Relaxed structures: CuInS2

In CuInS2, every Cu atom was replaced by Ag or Au. Each began in the structure of CuInS2, and the atoms and the lattice relaxed within its symmetry.

CuInS2 (P-4m2), relaxed in SOGGA (VASP):
{"group": "P-4m2", "cell": {"a": 3.89, "c": 5.426}, "sites": [["Cu", "1a", 0, 0, 0], ["In", "1c", 0.5, 0.5, 0.5], ["S", "2g", 0, 0.5, 0.2176]]}

CuInS2 (P-4m2), relaxed in PBEsol+D3(BJ) (GPAW):
{"group": "P-4m2", "cell": {"a": 3.87, "c": 5.401}, "sites": [["Cu", "1a", 0, 0, 0], ["In", "1c", 0.5, 0.5, 0.5], ["S", "2g", 0, 0.5, 0.2185]]}

AgInS2 (P-4m2), relaxed in SOGGA (VASP):
{"group": "P-4m2", "cell": {"a": 3.995, "c": 5.893}, "sites": [["Ag", "1a", 0, 0, 0], ["In", "1c", 0.5, 0.5, 0.5], ["S", "2g", 0, 0.5, 0.2513]]}

AgInS2 (P-4m2), relaxed in PBEsol+D3(BJ) (GPAW):
{"group": "P-4m2", "cell": {"a": 3.965, "c": 5.871}, "sites": [["Ag", "1a", 0, 0, 0], ["In", "1c", 0.5, 0.5, 0.5], ["S", "2g", 0, 0.5, 0.2514]]}

AuInS2 (P-4m2), unstable to distortion according to a learned potential, relaxed in PBEsol (VASP):
{"group": "P-4m2", "cell": {"a": 4.058, "c": 5.731}, "sites": [["Au", "1a", 0, 0, 0], ["In", "1c", 0.5, 0.5, 0.5], ["S", "2g", 0, 0.5, 0.2447]]}

AuInS2 (P-4m2), unstable to distortion according to a learned potential, relaxed in SOGGA (VASP):
{"group": "P-4m2", "cell": {"a": 4.044, "c": 5.693}, "sites": [["Au", "1a", 0, 0, 0], ["In", "1c", 0.5, 0.5, 0.5], ["S", "2g", 0, 0.5, 0.2439]]}

AuInS2 (P-4m2), unstable to distortion according to a learned potential, relaxed in PBEsol+D3(BJ) (GPAW):
{"group": "P-4m2", "cell": {"a": 4.02, "c": 5.705}, "sites": [["Au", "1a", 0, 0, 0], ["In", "1c", 0.5, 0.5, 0.5], ["S", "2g", 0, 0.5, 0.247]]}
